Relaxed structures: TaV3Pd4

The Ta and V atoms of TaV3Pd4 were arranged in different patterns on the sites that they share. All patterns used one cell of 16 atoms with 8 of these sites, and the atoms and the lattice relaxed.

TaV3Pd4 (Fmm2), relaxed in r2SCAN (VASP) (doubtful: a reported test of magnetic order or of stability may not show what is said of it):
{"group": "Fmm2", "cell": {"a": 6.105, "b": 6.447, "c": 12.026}, "sites": [["Pd", "4a", 0, 0, 0.4261], ["Pd", "4a", 0, 0, 0.9254], ["Pd", "8b", 0.25, 0.25, 0.0685], ["Ta", "4a", 0, 0, 0.1848], ["V", "4a", 0, 0, 0.6915], ["V", "8b", 0.25, 0.25, 0.3176]]}

TaV3Pd4 (Fmm2), relaxed in PBEsol (VASP) (doubtful: a reported test of magnetic order or of stability may not show what is said of it):
{"group": "Fmm2", "cell": {"a": 6.053, "b": 6.49, "c": 11.765}, "sites": [["Pd", "4a", 0, 0, 0.4275], ["Pd", "4a", 0, 0, 0.926], ["Pd", "8b", 0.25, 0.25, 0.0675], ["Ta", "4a", 0, 0, 0.1847], ["V", "4a", 0, 0, 0.6908], ["V", "8b", 0.25, 0.25, 0.3179]]}

TaV3Pd4 (Amm2), relaxed in r2SCAN (VASP):
{"group": "Amm2", "cell": {"a": 3.115, "b": 6.282, "c": 12.071}, "sites": [["Pd", "2b", 0.5, 0, 0.3166], ["Pd", "2b", 0.5, 0, 0.8325], ["Pd", "4d", 0, 0.2289, 0.6809], ["Ta", "2b", 0.5, 0, 0.0707], ["V", "2b", 0.5, 0, 0.554], ["V", "4d", 0, 0.2398, 0.4343]]}

TaV3Pd4 (Amm2), relaxed in PBEsol (VASP):
{"group": "Amm2", "cell": {"a": 3.071, "b": 6.338, "c": 11.854}, "sites": [["Pd", "2b", 0.5, 0, 0.3153], ["Pd", "2b", 0.5, 0, 0.8324], ["Pd", "4d", 0, 0.2275, 0.6818], ["Ta", "2b", 0.5, 0, 0.0711], ["V", "2b", 0.5, 0, 0.5539], ["V", "4d", 0, 0.2399, 0.4341]]}

TaV3Pd4 (Pmm2), relaxed in r2SCAN (VASP):
{"group": "Pmm2", "cell": {"a": 3.192, "b": 6.155, "c": 6.015}, "sites": [["Pd", "1a", 0, 0, 0.3552], ["Pd", "1b", 0, 0.5, 0.3465], ["Pd", "2h", 0.5, 0.2646, 0.638], ["Ta", "1a", 0, 0, 0.8629], ["V", "1b", 0, 0.5, 0.8859], ["V", "2h", 0.5, 0.2547, 0.1324]]}

TaV3Pd4 (Pmm2), relaxed in PBEsol (VASP):
{"group": "Pmm2", "cell": {"a": 3.184, "b": 6.152, "c": 5.894}, "sites": [["Pd", "1c", 0.5, 0, 0.3583], ["Pd", "1d", 0.5, 0.5, 0.3469], ["Pd", "2g", 0, 0.2655, 0.6362], ["Ta", "1c", 0.5, 0, 0.8623], ["V", "1d", 0.5, 0.5, 0.8852], ["V", "2g", 0, 0.2538, 0.133]]}

TaV3Pd4 (P-1), relaxed in PBEsol (VASP):
{"group": "P-1", "cell": {"a": 6.153, "b": 6.323, "c": 6.723, "alpha": 62.09, "beta": 89.97, "gamma": 89.98}, "sites": [["Pd", "2i", 0.1153, 0.9687, 0.343], ["Pd", "2i", 0.1175, 0.4279, 0.3673], ["Pd", "2i", 0.3662, 0.0363, 0.6487], ["Pd", "2i", 0.3677, 0.5728, 0.6313], ["Ta", "2i", 0.3737, 0.7983, 0.1475], ["V", "2i", 0.1225, 0.1952, 0.8687], ["V", "2i", 0.1226, 0.673, 0.8868], ["V", "2i", 0.3732, 0.3195, 0.1217]]}
